Relaxed structures: Ga2B3N3As2

Hydrostatic pressure was applied to Ga2B3N3As2. The atoms and the lattice relaxed at each pressure.

Ga2B3N3As2 (Cm), unstable to distortion according to a learned potential, relaxed in PBEsol (CP2K):
{"group": "Cm", "cell": {"a": 9.989, "b": 3.201, "c": 7.722, "beta": 115.87}, "sites": [["As", "2a", 0.1707, 0, 0.5084], ["As", "2a", 0.3861, 0, 0.3196], ["B", "2a", 0.0917, 0.5, 0.3232], ["B", "2a", 0.2695, 0.5, 0.1599], ["B", "2a", 0.4971, 0.5, 0.0086], ["Ga", "2a", 0.2162, 0, 0.8435], ["Ga", "2a", 0.4347, 0, 0.6545], ["N", "2a", 0.0127, 0, 0.8216], ["N", "2a", 0.0951, 0.5, 0.125], ["N", "2a", 0.3263, 0.5, 0.9857]]}

Ga2B3N3As2 (Cm), at 2 GPa, relaxed in PBE (VASP):
{"group": "Cm", "cell": {"a": 9.994, "b": 3.206, "c": 7.72, "beta": 115.83}, "sites": [["As", "2a", 0.1139, 0.5, 0.6807], ["As", "2a", 0.3296, 0.5, 0.4921], ["B", "2a", 0.0035, 0, 0.9922], ["B", "2a", 0.2299, 0, 0.8394], ["B", "2a", 0.4085, 0, 0.6764], ["Ga", "2a", 0.0663, 0.5, 0.3454], ["Ga", "2a", 0.2836, 0.5, 0.158], ["N", "2a", 0.1734, 0, 0.0146], ["N", "2a", 0.4039, 0, 0.8734], ["N", "2a", 0.4873, 0.5, 0.1777]]}

Ga2B3N3As2 (Cm), at 2 GPa, relaxed in PBEsol (CP2K):
{"group": "Cm", "cell": {"a": 9.951, "b": 3.185, "c": 7.696, "beta": 115.85}, "sites": [["As", "2a", 0.1141, 0.5, 0.6802], ["As", "2a", 0.3295, 0.5, 0.4916], ["B", "2a", 0.0025, 0, 0.9909], ["B", "2a", 0.2307, 0, 0.8403], ["B", "2a", 0.4084, 0, 0.6768], ["Ga", "2a", 0.0652, 0.5, 0.3455], ["Ga", "2a", 0.2835, 0.5, 0.1568], ["N", "2a", 0.1735, 0, 0.0141], ["N", "2a", 0.4052, 0, 0.8754], ["N", "2a", 0.4872, 0.5, 0.1785]]}

Ga2B3N3As2 (Cm), at 4 GPa, relaxed in PBE (VASP):
{"group": "Cm", "cell": {"a": 9.956, "b": 3.191, "c": 7.695, "beta": 115.83}, "sites": [["As", "2a", 0.1702, 0, 0.5079], ["As", "2a", 0.3858, 0, 0.3195], ["B", "2a", 0.0913, 0.5, 0.3236], ["B", "2a", 0.2698, 0.5, 0.1604], ["B", "2a", 0.4969, 0.5, 0.0083], ["Ga", "2a", 0.2167, 0, 0.8418], ["Ga", "2a", 0.434, 0, 0.6546], ["N", "2a", 0.0129, 0, 0.8222], ["N", "2a", 0.0956, 0.5, 0.1261], ["N", "2a", 0.3268, 0.5, 0.9856]]}

Ga2B3N3As2 (Cm), at 4 GPa, relaxed in PBEsol (CP2K):
{"group": "Cm", "cell": {"a": 9.906, "b": 3.171, "c": 7.671, "beta": 115.81}, "sites": [["As", "2a", 0.1149, 0.5, 0.6801], ["As", "2a", 0.3297, 0.5, 0.4918], ["B", "2a", 0.0023, 0, 0.9902], ["B", "2a", 0.2314, 0, 0.8405], ["B", "2a", 0.409, 0, 0.6768], ["Ga", "2a", 0.0643, 0.5, 0.3452], ["Ga", "2a", 0.2823, 0.5, 0.1577], ["N", "2a", 0.1734, 0, 0.0137], ["N", "2a", 0.406, 0, 0.8757], ["N", "2a", 0.4867, 0.5, 0.1782]]}

Ga2B3N3As2 (Cm), at 6 GPa, relaxed in PBE (VASP):
{"group": "Cm", "cell": {"a": 9.919, "b": 3.176, "c": 7.67, "beta": 115.81}, "sites": [["As", "2a", 0.1144, 0.5, 0.6803], ["As", "2a", 0.3299, 0.5, 0.492], ["B", "2a", 0.0028, 0, 0.9912], ["B", "2a", 0.2305, 0, 0.8398], ["B", "2a", 0.4088, 0, 0.6764], ["Ga", "2a", 0.0657, 0.5, 0.3454], ["Ga", "2a", 0.2831, 0.5, 0.1583], ["N", "2a", 0.1731, 0, 0.0142], ["N", "2a", 0.4048, 0, 0.8744], ["N", "2a", 0.487, 0.5, 0.1778]]}

Ga2B3N3As2 (Cm), at 6 GPa, relaxed in PBEsol (CP2K):
{"group": "Cm", "cell": {"a": 9.872, "b": 3.157, "c": 7.648, "beta": 115.8}, "sites": [["As", "2a", 0.1701, 0, 0.5082], ["As", "2a", 0.385, 0, 0.3201], ["B", "2a", 0.091, 0.5, 0.3232], ["B", "2a", 0.2684, 0.5, 0.1593], ["B", "2a", 0.498, 0.5, 0.0102], ["Ga", "2a", 0.2178, 0, 0.8421], ["Ga", "2a", 0.4358, 0, 0.6548], ["N", "2a", 0.0134, 0, 0.8218], ["N", "2a", 0.0938, 0.5, 0.1239], ["N", "2a", 0.3267, 0.5, 0.9864]]}
